Relaxed structures: Zr2TiCu

In Zr2TiCu, every Cu atom was replaced by Zn, Ag or Au. Each began in the structure of Zr2TiCu, and the atoms and the lattice relaxed within its symmetry.

Zr2TiCu (P4/mmm), relaxed in PBEsol (our DFT code):
{"group": "P4/mmm", "cell": {"a": 3.062, "c": 7.727}, "sites": [["Cu", "1d", 0.5, 0.5, 0.5], ["Ti", "1c", 0.5, 0.5, 0], ["Zr", "2g", 0, 0, 0.2655]]}

Zr2TiCu (P4/mmm), relaxed in AM05 (VASP):
{"group": "P4/mmm", "cell": {"a": 3.063, "c": 7.73}, "sites": [["Cu", "1d", 0.5, 0.5, 0.5], ["Ti", "1c", 0.5, 0.5, 0], ["Zr", "2g", 0, 0, 0.2651]]}

Zr2TiCu (P4/mmm), relaxed in MS1 (VASP):
{"group": "P4/mmm", "cell": {"a": 3.099, "c": 7.794}, "sites": [["Cu", "1d", 0.5, 0.5, 0.5], ["Ti", "1c", 0.5, 0.5, 0], ["Zr", "2g", 0, 0, 0.2677]]}

Zr2TiCu (P4/mmm), relaxed in HISS (our DFT code):
{"group": "P4/mmm", "cell": {"a": 3.102, "c": 7.869}, "sites": [["Cu", "1d", 0.5, 0.5, 0.5], ["Ti", "1c", 0.5, 0.5, 0], ["Zr", "2g", 0, 0, 0.2624]]}

Zr2TiCu (P4/mmm), relaxed in WC (SIESTA):
{"group": "P4/mmm", "cell": {"a": 3.065, "c": 7.688}, "sites": [["Cu", "1d", 0.5, 0.5, 0.5], ["Ti", "1c", 0.5, 0.5, 0], ["Zr", "2g", 0, 0, 0.2656]]}

Zr2TiZn (P4/mmm), relaxed in PBEsol (our DFT code):
{"group": "P4/mmm", "cell": {"a": 3.034, "c": 8.174}, "sites": [["Ti", "1c", 0.5, 0.5, 0], ["Zn", "1d", 0.5, 0.5, 0.5], ["Zr", "2g", 0, 0, 0.2558]]}

Zr2TiZn (P4/mmm), relaxed in r2SCAN (VASP) (doubtful: it relaxed to a cell whose proportions differ from the given one's by over 8%):
{"group": "P4/mmm", "cell": {"a": 3.184, "c": 7.716}, "sites": [["Ti", "1c", 0.5, 0.5, 0], ["Zn", "1d", 0.5, 0.5, 0.5], ["Zr", "2g", 0, 0, 0.2599]]}

Zr2TiZn (P4/mmm), relaxed in MS1 (VASP):
{"group": "P4/mmm", "cell": {"a": 3.106, "c": 8.08}, "sites": [["Ti", "1c", 0.5, 0.5, 0], ["Zn", "1d", 0.5, 0.5, 0.5], ["Zr", "2g", 0, 0, 0.2599]]}

Zr2TiZn (P4/mmm), relaxed in HSE06 (our DFT code):
{"group": "P4/mmm", "cell": {"a": 3.133, "c": 8.008}, "sites": [["Ti", "1c", 0.5, 0.5, 0], ["Zn", "1d", 0.5, 0.5, 0.5], ["Zr", "2g", 0, 0, 0.2586]]}

Zr2TiZn (P4/mmm), relaxed in WC (SIESTA):
{"group": "P4/mmm", "cell": {"a": 3.028, "c": 8.167}, "sites": [["Ti", "1c", 0.5, 0.5, 0], ["Zn", "1d", 0.5, 0.5, 0.5], ["Zr", "2g", 0, 0, 0.2567]]}

Zr2TiAg (P4/mmm), relaxed in r2SCAN (VASP):
{"group": "P4/mmm", "cell": {"a": 3.103, "c": 8.348}, "sites": [["Ag", "1d", 0.5, 0.5, 0.5], ["Ti", "1c", 0.5, 0.5, 0], ["Zr", "2g", 0, 0, 0.246]]}

Zr2TiAg (P4/mmm), relaxed in MS1 (VASP):
{"group": "P4/mmm", "cell": {"a": 3.109, "c": 8.295}, "sites": [["Ag", "1d", 0.5, 0.5, 0.5], ["Ti", "1c", 0.5, 0.5, 0], ["Zr", "2g", 0, 0, 0.2485]]}

Zr2TiAg (P4/mmm), relaxed in HSE06 (our DFT code):
{"group": "P4/mmm", "cell": {"a": 3.113, "c": 8.321}, "sites": [["Ag", "1d", 0.5, 0.5, 0.5], ["Ti", "1c", 0.5, 0.5, 0], ["Zr", "2g", 0, 0, 0.2433]]}

Zr2TiAg (P4/mmm), relaxed in WC (SIESTA):
{"group": "P4/mmm", "cell": {"a": 3.07, "c": 8.234}, "sites": [["Ag", "1d", 0.5, 0.5, 0.5], ["Ti", "1c", 0.5, 0.5, 0], ["Zr", "2g", 0, 0, 0.2453]]}

Zr2TiAu (P4/mmm), relaxed in PBEsol (our DFT code):
{"group": "P4/mmm", "cell": {"a": 3.116, "c": 7.979}, "sites": [["Au", "1d", 0.5, 0.5, 0.5], ["Ti", "1c", 0.5, 0.5, 0], ["Zr", "2g", 0, 0, 0.2509]]}

Zr2TiAu (P4/mmm), relaxed in AM05 (VASP):
{"group": "P4/mmm", "cell": {"a": 3.116, "c": 7.968}, "sites": [["Au", "1d", 0.5, 0.5, 0.5], ["Ti", "1c", 0.5, 0.5, 0], ["Zr", "2g", 0, 0, 0.2512]]}

Zr2TiAu (P4/mmm), relaxed in MS1 (VASP):
{"group": "P4/mmm", "cell": {"a": 3.146, "c": 8.061}, "sites": [["Au", "1d", 0.5, 0.5, 0.5], ["Ti", "1c", 0.5, 0.5, 0], ["Zr", "2g", 0, 0, 0.2558]]}

Zr2TiAu (P4/mmm), relaxed in HISS (our DFT code):
{"group": "P4/mmm", "cell": {"a": 3.15, "c": 8.094}, "sites": [["Au", "1d", 0.5, 0.5, 0.5], ["Ti", "1c", 0.5, 0.5, 0], ["Zr", "2g", 0, 0, 0.252]]}

Zr2TiAu (P4/mmm), relaxed in WC (SIESTA):
{"group": "P4/mmm", "cell": {"a": 3.141, "c": 7.838}, "sites": [["Au", "1d", 0.5, 0.5, 0.5], ["Ti", "1c", 0.5, 0.5, 0], ["Zr", "2g", 0, 0, 0.2495]]}

Zr2TiAg (P4/mmm), held on the lattice of Zr2TiCu, relaxed in PBEsol (our DFT code):
{"group": "P4/mmm", "cell": {"a": 3.062, "c": 7.727}, "sites": [["Ag", "1d", 0.5, 0.5, 0.5], ["Ti", "1c", 0.5, 0.5, 0], ["Zr", "2g", 0, 0, 0.245]]}

Zr2TiAg (P4/mmm), held on the lattice of Zr2TiCu, relaxed in r2SCAN (VASP):
{"group": "P4/mmm", "cell": {"a": 3.099, "c": 7.807}, "sites": [["Ag", "1d", 0.5, 0.5, 0.5], ["Ti", "1c", 0.5, 0.5, 0], ["Zr", "2g", 0, 0, 0.2458]]}

Zr2TiAg (P4/mmm), held on the lattice of Zr2TiCu, relaxed in MS1 (VASP):
{"group": "P4/mmm", "cell": {"a": 3.1, "c": 7.792}, "sites": [["Ag", "1d", 0.5, 0.5, 0.5], ["Ti", "1c", 0.5, 0.5, 0], ["Zr", "2g", 0, 0, 0.2481]]}

Zr2TiAg (P4/mmm), held on the lattice of Zr2TiCu, relaxed in HSE06 (our DFT code):
{"group": "P4/mmm", "cell": {"a": 3.097, "c": 7.86}, "sites": [["Ag", "1d", 0.5, 0.5, 0.5], ["Ti", "1c", 0.5, 0.5, 0], ["Zr", "2g", 0, 0, 0.2451]]}

Zr2TiAg (P4/mmm), held on the lattice of Zr2TiCu, relaxed in WC (SIESTA):
{"group": "P4/mmm", "cell": {"a": 3.064, "c": 7.69}, "sites": [["Ag", "1d", 0.5, 0.5, 0.5], ["Ti", "1c", 0.5, 0.5, 0], ["Zr", "2g", 0, 0, 0.245]]}
